Relaxed structures: Hg2PCl2

In Hg2PCl2, every Hg atom was replaced by Zn or Cd. Each began in the structure of Hg2PCl2, and the atoms and the lattice relaxed within its symmetry.

Hg2PCl2 (C2/m), relaxed in LDA (VASP):
{"group": "C2/m", "cell": {"a": 8.514, "b": 7.908, "c": 7.575, "beta": 117.15}, "sites": [["Cl", "4h", 0, 0.2258, 0.5], ["Cl", "4i", 0.1021, 0.5, 0.2144], ["Hg", "4e", 0.25, 0.25, 0], ["Hg", "4i", 0.2102, 0, 0.4317], ["P", "4i", 0.1424, 0, 0.0889]]}

Hg2PCl2 (C2/m), relaxed in MS0 (VASP):
{"group": "C2/m", "cell": {"a": 8.824, "b": 8.058, "c": 7.665, "beta": 116.82}, "sites": [["Cl", "4h", 0, 0.2222, 0.5], ["Cl", "4i", 0.1085, 0.5, 0.2233], ["Hg", "4e", 0.25, 0.25, 0], ["Hg", "4i", 0.2103, 0, 0.4268], ["P", "4i", 0.1384, 0, "1/12"]]}

Hg2PCl2 (C2/m), relaxed in WC (SIESTA):
{"group": "C2/m", "cell": {"a": 8.575, "b": 7.962, "c": 7.731, "beta": 117.03}, "sites": [["Cl", "4h", 0, 0.231, 0.5], ["Cl", "4i", 0.1062, 0.5, 0.2126], ["Hg", "4e", 0.25, 0.25, 0], ["Hg", "4i", 0.2077, 0, 0.4319], ["P", "4i", 0.1421, 0, 0.0902]]}

Zn2PCl2 (C2/m), unstable to distortion according to a learned potential, relaxed in PBEsol (our DFT code):
{"group": "C2/m", "cell": {"a": 9.065, "b": 7.306, "c": 6.765, "beta": 114.83}, "sites": [["Cl", "4h", 0, 0.2351, 0.5], ["Cl", "4i", 0.1414, 0.5, 0.2227], ["P", "4i", 0.134, 0, 0.0928], ["Zn", "4e", 0.25, 0.25, 0], ["Zn", "4i", 0.1567, 0, 0.4422]]}

Zn2PCl2 (C2/m), unstable to distortion according to a learned potential, relaxed in LDA (VASP):
{"group": "C2/m", "cell": {"a": 8.922, "b": 7.213, "c": 6.705, "beta": 115.04}, "sites": [["Cl", "4h", 0, 0.2367, 0.5], ["Cl", "4i", 0.1379, 0.5, 0.2215], ["P", "4i", 0.1353, 0, 0.0946], ["Zn", "4e", 0.25, 0.25, 0], ["Zn", "4i", 0.1578, 0, 0.4436]]}

Zn2PCl2 (C2/m), unstable to distortion according to a learned potential, relaxed in WC (SIESTA):
{"group": "C2/m", "cell": {"a": 8.986, "b": 7.339, "c": 6.852, "beta": 115.08}, "sites": [["Cl", "4h", 0, 0.2388, 0.5], ["Cl", "4i", 0.1381, 0.5, 0.2188], ["P", "4i", 0.1355, 0, 0.0939], ["Zn", "4e", 0.25, 0.25, 0], ["Zn", "4i", 0.1596, 0, 0.4412]]}

Cd2PCl2 (C2/m), unstable to distortion according to a learned potential, relaxed in PBEsol (our DFT code):
{"group": "C2/m", "cell": {"a": 8.809, "b": 7.913, "c": 7.562, "beta": 115.83}, "sites": [["Cd", "4e", 0.25, 0.25, 0], ["Cd", "4i", 0.185, 0, 0.4382], ["Cl", "4h", 0, 0.2307, 0.5], ["Cl", "4i", 0.1161, 0.5, 0.2162], ["P", "4i", 0.1365, 0, 0.0914]]}

Cd2PCl2 (C2/m), unstable to distortion according to a learned potential, relaxed in LDA (VASP):
{"group": "C2/m", "cell": {"a": 8.608, "b": 7.829, "c": 7.533, "beta": 116.09}, "sites": [["Cd", "4e", 0.25, 0.25, 0], ["Cd", "4i", 0.1892, 0, 0.44], ["Cl", "4h", 0, 0.2318, 0.5], ["Cl", "4i", 0.1098, 0.5, 0.2138], ["P", "4i", 0.1387, 0, 0.0939]]}

Cd2PCl2 (C2/m), unstable to distortion according to a learned potential, relaxed in MS0 (VASP):
{"group": "C2/m", "cell": {"a": 8.996, "b": 8.033, "c": 7.637, "beta": 115.53}, "sites": [["Cd", "4e", 0.25, 0.25, 0], ["Cd", "4i", 0.1837, 0, 0.4358], ["Cl", "4h", 0, 0.2282, 0.5], ["Cl", "4i", 0.1192, 0.5, 0.2203], ["P", "4i", 0.1334, 0, 0.0875]]}

Cd2PCl2 (C2/m), unstable to distortion according to a learned potential, relaxed in WC (SIESTA):
{"group": "C2/m", "cell": {"a": 8.756, "b": 7.929, "c": 7.623, "beta": 115.96}, "sites": [["Cd", "4e", 0.25, 0.25, 0], ["Cd", "4i", 0.1876, 0, 0.4387], ["Cl", "4h", 0, 0.2342, 0.5], ["Cl", "4i", 0.1145, 0.5, 0.2131], ["P", "4i", 0.1378, 0, 0.0931]]}

Zn2PCl2 (C2/m), held on the lattice of Hg2PCl2, relaxed in r2SCAN (our DFT code):
{"group": "C2/m", "cell": {"a": 8.754, "b": 8.021, "c": 7.697, "beta": 117.09}, "sites": [["Cl", "4h", 0, 0.2056, 0.5], ["Cl", "4i", 0.1162, 0.5, 0.2496], ["P", "4i", 0.1442, 0, 0.0956], ["Zn", "4e", 0.25, 0.25, 0], ["Zn", "4i", 0.1691, 0, 0.4317]]}

Zn2PCl2 (C2/m), held on the lattice of Hg2PCl2, relaxed in PBEsol (our DFT code):
{"group": "C2/m", "cell": {"a": 8.639, "b": 7.975, "c": 7.615, "beta": 116.98}, "sites": [["Cl", "4h", 0, 0.2064, 0.5], ["Cl", "4i", 0.1145, 0.5, 0.2469], ["P", "4i", 0.1455, 0, 0.0969], ["Zn", "4e", 0.25, 0.25, 0], ["Zn", "4i", 0.1693, 0, 0.4324]]}

Zn2PCl2 (C2/m), held on the lattice of Hg2PCl2, relaxed in LDA (VASP):
{"group": "C2/m", "cell": {"a": 8.513, "b": 7.908, "c": 7.577, "beta": 117.15}, "sites": [["Cl", "4h", 0, 0.2065, 0.5], ["Cl", "4i", 0.1105, 0.5, 0.2457], ["P", "4i", 0.1474, 0, 0.098], ["Zn", "4e", 0.25, 0.25, 0], ["Zn", "4i", 0.1712, 0, 0.4331]]}

Zn2PCl2 (C2/m), held on the lattice of Hg2PCl2, relaxed in MS0 (VASP):
{"group": "C2/m", "cell": {"a": 8.824, "b": 8.058, "c": 7.665, "beta": 116.82}, "sites": [["Cl", "4h", 0, 0.2055, 0.5], ["Cl", "4i", 0.1176, 0.5, 0.2496], ["P", "4i", 0.1418, 0, 0.0949], ["Zn", "4e", 0.25, 0.25, 0], ["Zn", "4i", 0.1683, 0, 0.4352]]}

Zn2PCl2 (C2/m), held on the lattice of Hg2PCl2, relaxed in WC (SIESTA):
{"group": "C2/m", "cell": {"a": 8.576, "b": 7.961, "c": 7.731, "beta": 117.03}, "sites": [["Cl", "4h", 0, 0.2117, 0.5], ["Cl", "4i", 0.1137, 0.5, 0.2388], ["P", "4i", 0.147, 0, 0.0977], ["Zn", "4e", 0.25, 0.25, 0], ["Zn", "4i", 0.1733, 0, 0.4314]]}
